Relaxed structures: Sr4Ir4Ga2SiGe

In Sr4Ir4Ga2SiGe, every Si atom was replaced by Sn or Pb. Each began in the structure of Sr4Ir4Ga2SiGe, and the atoms and the lattice relaxed within its symmetry.

Sr4Ir4Ga2SnGe (I4mm), relaxed in PBEsol (Quantum ESPRESSO):
{"group": "I4mm", "cell": {"a": 6.128, "c": 14.88}, "sites": [["Ga", "4b", 0, 0.5, 0.252], ["Ge", "2a", 0, 0, 0.9277], ["Ir", "8c", 0.2436, 0.2436, 0.8392], ["Sn", "2a", 0, 0, 0.4361], ["Sr", "2a", 0, 0, 0.1846], ["Sr", "2a", 0, 0, 0.6811], ["Sr", "4b", 0, 0.5, 0.4983]]}

Sr4Ir4Ga2PbGe (I4mm), relaxed in PBEsol (Quantum ESPRESSO):
{"group": "I4mm", "cell": {"a": 6.154, "c": 14.891}, "sites": [["Ga", "4b", 0, 0.5, 0.2521], ["Ge", "2a", 0, 0, 0.9248], ["Ir", "8c", 0.2447, 0.2447, 0.8382], ["Pb", "2a", 0, 0, 0.4446], ["Sr", "2a", 0, 0, 0.1842], ["Sr", "2a", 0, 0, 0.6832], ["Sr", "4b", 0, 0.5, 0.4966]]}
